Relaxed structures: TiW2

Films of TiW2 with (001) faces were cut to different thicknesses. Each has the bulk's composition, and bare surfaces. The in-plane lattice was held at the bulk's, and all atoms relaxed.

TiW2 (I4/mmm), relaxed in r2SCAN:
{"group": "I4/mmm", "cell": {"a": 3.164, "c": 9.55}, "sites": [["Ti", "2a", 0, 0, 0], ["W", "4e", 0, 0, 0.3269]]}

TiW2 (I4/mmm), relaxed in r2SCAN+SOC:
{"group": "I4/mmm", "cell": {"a": 3.163, "c": 9.557}, "sites": [["Ti", "2a", 0, 0, 0], ["W", "4e", 0, 0, 0.3272]]}

The (001) surface of TiW2 (I4/mmm), 4.7 Å film, relaxed in r2SCAN:
3
Lattice="3.1638 0 0 0 3.1638 0 0 0 16.2668" pbc="T T F"
W 0 0 6.852
Ti 1.582 1.582 8.133
W 0 0 9.415

The (001) surface of TiW2 (I4/mmm), 4.7 Å film, relaxed in PBEsol:
3
Lattice="3.1402 0 0 0 3.1402 0 0 0 16.2668" pbc="T T F"
W 0 0 6.83
Ti 1.57 1.57 8.133
W 0 0 9.437

The (001) surface of TiW2 (I4/mmm), 4.7 Å film, relaxed in r2SCAN+SOC:
3
Lattice="3.1629 0 0 0 3.1629 0 0 0 16.2668" pbc="T T F"
W 0 0 6.838
Ti 1.581 1.581 8.133
W 0 0 9.428

The (001) surface of TiW2 (I4/mmm), 9.5 Å film, relaxed in r2SCAN:
6
Lattice="3.1638 0 0 0 3.1638 0 0 0 21.0153" pbc="T T F"
W 0 0 6.787
Ti 1.582 1.582 8.148
W 0 0 9.77
W 1.582 1.582 11.245
Ti 0 0 12.868
W 1.582 1.582 14.228

The (001) surface of TiW2 (I4/mmm), 9.5 Å film, relaxed in PBEsol:
6
Lattice="3.1402 0 0 0 3.1402 0 0 0 21.0153" pbc="T T F"
W 0 0 6.783
Ti 1.57 1.57 8.161
W 0 0 9.753
W 1.57 1.57 11.262
Ti 0 0 12.854
W 1.57 1.57 14.233

The (001) surface of TiW2 (I4/mmm), 9.5 Å film, relaxed in r2SCAN+SOC:
6
Lattice="3.1629 0 0 0 3.1629 0 0 0 21.0153" pbc="T T F"
W 0 0 6.756
Ti 1.581 1.581 8.143
W 0 0 9.757
W 1.581 1.581 11.258
Ti 0 0 12.872
W 1.581 1.581 14.26

The (001) surface of TiW2 (I4/mmm), 14.2 Å film, relaxed in r2SCAN:
9
Lattice="3.1638 0 0 0 3.1638 0 0 0 25.7637" pbc="T T F"
W 0 0 6.781
Ti 1.582 1.582 8.133
W 0 0 9.78
W 1.582 1.582 11.249
Ti 0 0 12.882
W 1.582 1.582 14.515
W 0 0 15.984
Ti 1.582 1.582 17.631
W 0 0 18.983

The (001) surface of TiW2 (I4/mmm), 14.2 Å film, relaxed in PBEsol:
9
Lattice="3.1402 0 0 0 3.1402 0 0 0 25.7637" pbc="T T F"
W 0 0 6.789
Ti 1.57 1.57 8.16
W 0 0 9.785
W 1.57 1.57 11.274
Ti 0 0 12.882
W 1.57 1.57 14.489
W 0 0 15.979
Ti 1.57 1.57 17.604
W 0 0 18.974

The (001) surface of TiW2 (I4/mmm), 14.2 Å film, relaxed in r2SCAN+SOC:
9
Lattice="3.1629 0 0 0 3.1629 0 0 0 25.7637" pbc="T T F"
W 0 0 6.758
Ti 1.581 1.581 8.124
W 0 0 9.767
W 1.581 1.581 11.248
Ti 0 0 12.882
W 1.581 1.581 14.516
W 0 0 15.997
Ti 1.581 1.581 17.64
W 0 0 19.006

The (001) surface of TiW2 (I4/mmm), 19.0 Å film, relaxed in r2SCAN:
12
Lattice="3.1638 0 0 0 3.1638 0 0 0 30.5122" pbc="T T F"
W 0 0 6.795
Ti 1.582 1.582 8.132
W 0 0 9.779
W 1.582 1.582 11.244
Ti 0 0 12.873
W 1.582 1.582 14.52
W 0 0 15.993
Ti 1.582 1.582 17.639
W 0 0 19.268
W 1.582 1.582 20.733
Ti 0 0 22.38
W 1.582 1.582 23.718

The (001) surface of TiW2 (I4/mmm), 19.0 Å film, relaxed in PBEsol:
12
Lattice="3.1402 0 0 0 3.1402 0 0 0 30.5122" pbc="T T F"
W 0 0 6.812
Ti 1.57 1.57 8.171
W 0 0 9.798
W 1.57 1.57 11.287
Ti 0 0 12.886
W 1.57 1.57 14.514
W 0 0 15.998
Ti 1.57 1.57 17.626
W 0 0 19.225
W 1.57 1.57 20.714
Ti 0 0 22.341
W 1.57 1.57 23.7

The (001) surface of TiW2 (I4/mmm), 19.0 Å film, relaxed in r2SCAN+SOC:
12
Lattice="3.1629 0 0 0 3.1629 0 0 0 30.5122" pbc="T T F"
W 0 0 6.758
Ti 1.581 1.581 8.115
W 0 0 9.759
W 1.581 1.581 11.236
Ti 0 0 12.867
W 1.581 1.581 14.517
W 0 0 15.996
Ti 1.581 1.581 17.645
W 0 0 19.276
W 1.581 1.581 20.753
Ti 0 0 22.397
W 1.581 1.581 23.755
